Trigonal In5Sn from first principles

This crystal was modelled from Au5Sn (R32) by replacing Au by In.

We optimised the atoms and lattice with plane-wave PBE in VASP, keeping the symmetry. For comparison we relaxed it with the machine-learned potential PET-MAD-S 1.6.

Computing times, on virtual CPUs of a shared server
Method | k-points | One run
PBE (VASP) | 9×9×9 | 2.6 min on 4 CPUs
TPSS (VASP) | 9×9×9 | 9.1 min on 6 CPUs
PET-MAD-S 1.6 | n/a | under 1 s on 1 CPU
One run is the wall time to compute the 6-atom cell from scratch, at fixed geometry with those k-points, plus any analysis of its bands, orbitals and charges, which differs between methods.

The density of states is a broadened average over interpolated bands, and can be 20% or more from the value at the Fermi level itself.

The crystal is trigonal (R32). Its primitive cell in extended XYZ format, in Å:
6
Lattice="1.7005 5.5262 -2.9453 -3.4009 5.5262 0 1.7005 5.5262 2.9453" pbc="T T T"
Sn 0 0 0
In 0 11.077 0
In 1.7 8.289 0.982
In 0 8.289 -1.963
In -1.7 8.289 0.982
In 0 5.502 0

At 0 K, PET-MAD-S 1.6 finds a vibration that is very soft or unstable.

Property | Method and value
Formation energy (eV/atom) | PBE gives 0.016, PET-MAD-S 1.6 gives 0.050
Volume per atom (Å³) | PBE gives 27.68, PET-MAD-S 1.6 gives 26.29
Density of states at E_F (states/eV per atom) | PBE gives 0.47

It has no band gap in PBE, and the states at the Fermi level are mainly In p and In s.